Trigonal CuZrF6 from first principles

This crystal was derived from ZnTiF6 (P-31c) by replacing Ti by Zr, then replacing Zn by Cu.

How was it computed?
VASP relaxed the cell in r2SCAN, with PBE PAW potentials (F, Cu, Zr_sv), a 520 eV cutoff, Gaussian smearing of 0.1 eV. A copy was also relaxed with PBEsol (VASP) and the machine-learned potential SevenNet-l3i5.

Computing times, on virtual CPUs of a shared Intel Xeon server
Method | k-points | One run
r2SCAN (VASP) | 7×7×3 | not given
r2SCAN (GPAW) | 7×7×3 | 6 min on 8 CPUs
PBEsol (VASP) | 7×7×3 | not given
HSE06 (VASP) | 4×4×2 | not given
SevenNet-l3i5 | n/a | 1.5 s on 1 CPU
One run is the wall time to compute the 16-atom cell from scratch, at fixed geometry with those k-points, plus any analysis of its bands, orbitals and charges, which differs between methods.

A machine-learned potential finds that this structure, once disturbed, distorts and gains at least 17 meV per atom. r2SCAN often misses the gap of magnetic compounds like this one. The density of states is a broadened average over interpolated bands, and can be 20% or more from the value at the Fermi level itself. Bulk CuZrF6 was computed with parallel spins. At its relaxed geometry under PBEsol, one antiparallel start ends about 40 meV per magnetic atom higher, and no other order was tried.

What does the calculation predict?
Method | Formation energy (eV/atom) | Spin moment per atom (μB) | Volume per atom (Å³) | Density of states within 0.4 eV of E_F (states/eV per atom)
r2SCAN | −3.148 | 0.12 | 13.31 | 0.33
PBEsol | −2.851 | 0.12 | 13.49 | 0.33
SevenNet-l3i5 | −2.869 | n/a | 14.41 | n/a

It has no band gap in r2SCAN, and the states at the Fermi level are mainly Cu d.

What is known of its stability?
At 0 K, SevenNet-l3i5 finds it unstable against strain.

Where are the atoms?
data_CuZrF6
_symmetry_space_group_name_H-M 'P-31c'
_symmetry_Int_Tables_number 163
_cell_length_a 5.064
_cell_length_b 5.064
_cell_length_c 9.591
_cell_angle_alpha 90
_cell_angle_beta 90
_cell_angle_gamma 120
loop_
_atom_site_label
_atom_site_fract_x
_atom_site_fract_y
_atom_site_fract_z
F1 0.0312 0.3373 0.124
Zr1 0 0 0
Cu1 0.3333 0.6667 0.25